Tetragonal ZrTiPd2Si2 from first principles

This crystal was derived from ZrTiPt2Si2 (P-4m2; itself made from TiPtSi by substitution) by replacing Pt by Pd, then rearranging the Si and Ti atoms into a pattern of space group I-4.

How was it computed?
VASP relaxed the cell in r2SCAN, with PBE PAW potentials (Si, Ti_sv, Zr_sv, Pd), a 450 eV cutoff, Gaussian smearing of 0.1 eV. A copy was also relaxed with PBEsol (VASP) and the machine-learned potential PET-OMat-S.

Computing times, on virtual CPUs of a shared Intel Xeon server
Method | k-points | One run
r2SCAN (VASP) | 6×6×6 | not given
r2SCAN (GPAW) | 6×6×6 | 35 min on 8 CPUs
PBEsol (VASP) | 6×6×6 | not given
r2SCAN+rVV10 (VASP) | 6×6×6 | not given
MVS (VASP) | 6×6×6 | not given
HSE06 (VASP) | 3×3×3 | not given
N12-SX (VASP) | 3×3×3 | not given
PET-OMat-S | n/a | under 1 s on 1 CPU
One run is the wall time to compute the 12-atom cell from scratch, at fixed geometry with those k-points, plus any analysis of its bands, orbitals and charges, which differs between methods.

The density of states is a broadened average over interpolated bands, and can be 20% or more from the value at the Fermi level itself.

Where are the atoms?
The crystal is tetragonal (I-4). Its primitive cell in fractional coordinates:
a, b, c = 5.885, 5.885, 7.555 Å; α, β, γ = 112.92°, 112.92°, 90°
Si 0 0 0
Si 0.25 0.75 0.5
Si 0.984 0.484 0.968
Si 0.516 0.016 0.032
Ti 0.5 0.5 0
Ti 0.75 0.25 0.5
Zr 0.2448 0.2448 0.4896
Zr 0.7552 0.7552 0.5104
Pd 0.6206 0.1229 0.7739
Pd 0.1533 0.651 0.7739
Pd 0.8771 0.8467 0.2261
Pd 0.349 0.3794 0.2261

What does the calculation predict?
Property | Method and value
Formation energy (eV/atom) | r2SCAN gives −0.256, PBEsol gives −0.288, PET-OMat-S gives −0.272
Volume per atom (Å³) | r2SCAN gives 18.20, PBEsol gives 17.80, PET-OMat-S gives 18.48
Bulk modulus (GPa) | PET-OMat-S gives 122
Density of states within 0.4 eV of E_F (states/eV per atom) | r2SCAN gives 0.71, PBEsol gives 0.82

It has no band gap in r2SCAN, and the states at the Fermi level are mainly Ti d and Zr d.

What is known of its stability?
At 0 K, PET-OMat-S finds no imaginary vibration in a supercell of 48 atoms. In r2SCAN another ordering, of space group P-4m2, lies 506 meV/atom lower.